Relaxed structures: Pb2HfZrO6

In Pb2HfZrO6, every Pb atom was replaced by Sn or Ba. Each began in the structure of Pb2HfZrO6, and the atoms and the lattice relaxed within its symmetry.

Ba2HfZrO6 (P4/mmm), held on the lattice of Pb2HfZrO6, relaxed in PBEsol (VASP):
{"group": "P4/mmm", "cell": {"a": 4.125, "c": 8.252}, "sites": [["Ba", "2g", 0, 0, 0.2491], ["Hf", "1c", 0.5, 0.5, 0], ["O", "2e", 0, 0.5, 0.5], ["O", "2f", 0, 0.5, 0], ["O", "2h", 0.5, 0.5, 0.2484], ["Zr", "1d", 0.5, 0.5, 0.5]]}
